Relaxed structures: Co2CuAl2

In Co2CuAl2, every Co atom was replaced by Ni or Ag. Each began in the structure of Co2CuAl2, and the atoms and the lattice relaxed within its symmetry.

Ag2CuAl2 (I4/mmm), held on the lattice of Co2CuAl2, relaxed in PBEsol (VASP):
{"group": "I4/mmm", "cell": {"a": 2.817, "c": 14.913}, "sites": [["Ag", "4e", 0, 0, 0.1901], ["Al", "4e", 0, 0, 0.4108], ["Cu", "2a", 0, 0, 0]]}
